Monoclinic In4P3Cl3 from first principles

In4P3Cl3 was built from Bi4P3Cl3 (Cm; itself made from Bi2Se3 by substitution) by replacing Bi by In.

Method
The geometry is from PBE (VASP, 450 eV cutoff) under symmetry constraints. Values from the machine-learned potential MACE-MPA-0 follow a separate relaxation.

Computing times, on virtual CPUs of a shared server
Method | k-points | One run
PBE (VASP) | 9×4×9 | 2.8 min on 8 CPUs
MACE-MPA-0 | n/a | under 1 s on 1 CPU
One run is the wall time to compute the 10-atom cell from scratch, at fixed geometry with those k-points, plus any analysis of its bands, orbitals and charges, which differs between methods.

An atom moved by 0.8 Å as the cell relaxed, so its bonds may not be those that it was built with. The cell's proportions changed by 43% as it relaxed. A machine-learned potential finds that this structure, once disturbed, distorts and gains at least 58 meV per atom. The density of states is a broadened average over interpolated bands, and can be 20% or more from the value at the Fermi level itself. The formation energy's elemental references include orthorhombic P.

Structure
The crystal is monoclinic (Cm). Its primitive cell in JSON:
{"lattice_angstrom": [[0.0, 4.0887, 0.0], [1.2524, 0.0, 10.0408], [6.9098, -2.0444, 2.7363]], "species": ["P", "P", "P", "Cl", "Cl", "Cl", "In", "In", "In", "In"], "fractional": [[0.0088, 0.8864, 0.0176], [0.3274, 0.1962, 0.6549], [0.1655, 0.3297, 0.331], [0.4571, 0.6136, 0.9142], [0.7493, 0.5671, 0.4987], [0.7351, 0.9604, 0.4702], [0.5897, 0.2428, 0.1795], [0.9438, 0.1954, 0.8875], [0.1254, 0.6069, 0.2509], [0.3978, 0.9015, 0.7956]]}

Properties
Method | Formation energy (eV/atom) | Volume per atom (Å³) | Density of states at E_F (states/eV per atom)
PBE | −0.438 | 26.97 | 0.15
MACE-MPA-0 | −0.511 | 26.45 | n/a

It has no band gap in PBE. Local-orbital LDA in the program CP2K disagrees on the volume per atom, giving 24.21 Å³.

Stability
At 0 K, MACE-MPA-0 finds it unstable against strain.